Relaxed structures: AuNaTe4

Hydrostatic pressure was applied to AuNaTe4. The atoms and the lattice relaxed at each pressure.

AuNaTe4 (P2/c), at 2 GPa, relaxed in r2SCAN (VASP):
{"group": "P2/c", "cell": {"a": 9.23, "b": 4.528, "c": 10.113, "beta": 120.09}, "sites": [["Au", "2a", 0, 0, 0], ["Na", "2f", 0.5, 0.4961, 0.25], ["Te", "4g", 0.1824, 0.3883, 0.9442], ["Te", "4g", 0.2711, 0.027, 0.7761]]}

AuNaTe4 (P2/c), at 2 GPa, relaxed in PBE (VASP):
{"group": "P2/c", "cell": {"a": 9.432, "b": 4.478, "c": 10.101, "beta": 120.7}, "sites": [["Au", "2a", 0, 0, 0], ["Na", "2f", 0.5, 0.4846, 0.75], ["Te", "4g", 0.1796, 0.4005, 0.9451], ["Te", "4g", 0.2694, 0.0188, 0.7803]]}

AuNaTe4 (P2/c), at 4 GPa, relaxed in r2SCAN (VASP):
{"group": "P2/c", "cell": {"a": 9.096, "b": 4.388, "c": 10.026, "beta": 120.77}, "sites": [["Au", "2a", 0, 0, 0], ["Na", "2f", 0.5, 0.4937, 0.25], ["Te", "4g", 0.1815, 0.4082, 0.9439], ["Te", "4g", 0.2757, 0.0269, 0.7813]]}

AuNaTe4 (P2/c), at 4 GPa, relaxed in PBE (VASP):
{"group": "P2/c", "cell": {"a": 9.262, "b": 4.341, "c": 10.002, "beta": 121.2}, "sites": [["Au", "2a", 0, 0, 0], ["Na", "2f", 0.5, 0.4969, 0.75], ["Te", "4g", 0.1782, 0.4238, 0.9444], ["Te", "4g", 0.2748, 0.0223, 0.785]]}

AuNaTe4 (P2/c), at 8 GPa, relaxed in r2SCAN (VASP):
{"group": "P2/c", "cell": {"a": 8.85, "b": 4.218, "c": 9.92, "beta": 121.61}, "sites": [["Au", "2a", 0, 0, 0], ["Na", "2f", 0.5, 0.4799, 0.25], ["Te", "4g", 0.18, 0.4375, 0.9429], ["Te", "4g", 0.2835, 0.0317, 0.7879]]}

AuNaTe4 (P2/c), at 8 GPa, relaxed in PBE (VASP):
{"group": "P2/c", "cell": {"a": 8.998, "b": 4.183, "c": 9.889, "beta": 122.04}, "sites": [["Au", "2a", 0, 0, 0], ["Na", "2f", 0.5, 0.4849, 0.25], ["Te", "4g", 0.1771, 0.4533, 0.9438], ["Te", "4g", 0.284, 0.0278, 0.7919]]}
